Computed properties of In5B2NSb6 (R3m)

This crystal was built from In5Ga2AsSb6 (R3m; itself made from InSb by substitution) by replacing Ga by B, then replacing As by N.

The DFT code relaxed the cell in r2SCAN, with the DFT code's soft PAW datasets, plane waves to 500 eV, Gaussian smearing of 0.1 eV. A copy was also relaxed with PBEsol.

Computing times, on virtual CPUs of a shared Intel Xeon server
Method | k-points | One run
r2SCAN | 9×9×9 | 3.5 min on 12 CPUs
PBEsol | 9×9×9 | 3.6 min on 8 CPUs
r2SCAN+D3(BJ)-ATM | 9×9×9 | 11 min on 2 CPUs
HSE12+SOC | 5×5×5 | 23 min on 16 CPUs
HSE06 | 5×5×5 | 3.8 min on 12 CPUs
One run is the wall time to compute the 14-atom cell from scratch, at fixed geometry with those k-points, plus any analysis of its bands, orbitals and charges, which differs between methods.

A machine-learned potential finds that this structure, once disturbed, distorts and gains at least 49 meV per atom. The density of states is a broadened average over interpolated bands, and can be 20% or more from the value at the Fermi level itself.

The crystal is trigonal (R3m). Its primitive cell in POSCAR format:
In5B2NSb6
1.0
-4.252 0 0
2.126 -3.6823 0
2.126 1.2274 24.8203
B N In Sb
2 1 5 6
Direct
0.8365 0.4183 0.2548
0.4177 0.7089 0.1266
0.3791 0.6896 0.0687
0.0312 0.0156 0.0468
0.588 0.294 0.882
0.1465 0.5733 0.7198
0.7052 0.8526 0.5578
0.2638 0.1319 0.3958
0.9538 0.9769 0.9307
0.5124 0.2562 0.7687
0.0714 0.5357 0.6071
0.6304 0.8152 0.4456
0.1881 0.0941 0.2822
0.7758 0.3879 0.1637

Property | r2SCAN | PBEsol
Formation energy (eV/atom) | 0.192 | 0.295
Volume per atom (Å³) | 27.76 | 27.04
Density of states within 0.4 eV of E_F (states/eV per atom) | 0.18 | 0.22

It has no band gap in r2SCAN.

In r2SCAN it is unstable against its elements.